Relaxed structures: TiSi2O6

The amount of Sb in TiSi2O6 was varied, by putting it in place of one Si atom in cells of 36 and 18 atoms. In each cell the atoms and the lattice relaxed.

Sb substituting for Si in TiSi2O6 (C222), 25% Sb, spin-polarized, relaxed in LDA (VASP) (doubtful):
18
Lattice="-5.217 -0.0006 0 2.609 4.7705 0 0 0 -12.1952" pbc="T T T"
Si -1.304 2.385 -11.364
O -1.625 1.108 -10.425
O -0.983 3.662 -10.425
Ti -2.608 0 -9.412
O -3.725 0.882 -8.321
O 1.117 3.888 -8.321
Sb 1.305 2.385 -7.069
O -0.102 1.825 -5.823
O -2.506 2.945 -5.823
Si -1.304 2.385 -4.883
O -1.71 1.126 -3.948
O -0.898 3.644 -3.948
Ti -2.608 0 -2.892
O -3.652 1.062 -1.884
O 1.044 3.708 -1.884
Si 1.305 2.385 -0.976
O -0.005 2.08 -0.081
O -2.603 2.69 -0.081
